Crystal record: Lu4TeS5 (Pm)

Lu4TeS5 was modelled from Sc2Te3 (P21/m) by replacing Sc by Lu, then replacing 83.3% of the Te by S in an ordered pattern.

How was it computed?
Our DFT code relaxed the cell in HSE06, with our DFT code's soft PAW datasets, plane waves to 420 eV, Gaussian smearing of 0.02 eV, and energies, forces and stresses corrected to twice the k-points along each axis by r2SCAN's change. A copy was also relaxed with r2SCAN (our DFT code).

Computing times, on virtual CPUs of a shared AMD EPYC server
Method | k-points | One run
HSE06 (our DFT code) | 3×5×2 | 98 s on 2 CPUs
r2SCAN (our DFT code) | 3×6×2 | 64 s on 1 CPU
r2SCAN+D3(BJ) (VASP) | 3×6×2 | not given
DD-RSH-CAM (VASP) | 2×3×1 | not given
One run is the wall time to compute the 10-atom cell from scratch, at fixed geometry with those k-points, plus any analysis of its bands, orbitals and charges, which differs between methods. One run of DD-RSH-CAM (VASP) leaves out the run for its permittivity. Semilocal runs correct the energies, forces and stresses of HSE06 (our DFT code) for a coarse k-mesh, and a single run's time leaves them out.

Spin-orbit coupling is left out of the properties listed below, though the crystal holds Te. The formation energy's elemental references include the S8 molecule. The HSE06 k-mesh is coarse, which can put its gap about 0.05 eV off.

Where are the atoms?
data_Lu4TeS5
_symmetry_space_group_name_H-M 'Pm'
_symmetry_Int_Tables_number 6
_cell_length_a 6.785
_cell_length_b 3.951
_cell_length_c 9.815
_cell_angle_alpha 90
_cell_angle_beta 101.62
_cell_angle_gamma 90
loop_
_atom_site_label
_atom_site_fract_x
_atom_site_fract_y
_atom_site_fract_z
Lu1 0.1349 0.5 0.1576
Lu2 0.8468 0 0.8496
Lu3 0.264 0.5 0.5364
Lu4 0.7247 0 0.4671
S1 0.5007 0.5 0.3447
S2 0.4881 0 0.6586
S3 0.7775 0.5 0.0015
Te1 0.2767 0 0.9844
S4 0.9284 0.5 0.6433
S5 0.0581 0 0.3567

What does the calculation predict?
Band gap (eV): HSE06 gives 1.38, r2SCAN gives 0.92
Formation energy (eV/atom): HSE06 gives −2.081, r2SCAN gives −2.149
Volume per atom (Å³): HSE06 gives 25.77, r2SCAN gives 25.44

PBEsol in our DFT code disagrees on the band gap, giving 0.38 eV. The hybrid DD-RSH-CAM in the program VASP disagrees on the band gap, giving 1.79 eV. Local-orbital PBEsol in the program CP2K has no result, as it failed a test of convergence.

What is known of its stability?
At 0 K, HSE06 finds no imaginary vibration at the zone centre. Its HSE06 energy of mixing from Lu2Te3 and Lu2S3 in the P21/m structure is +21 meV/atom.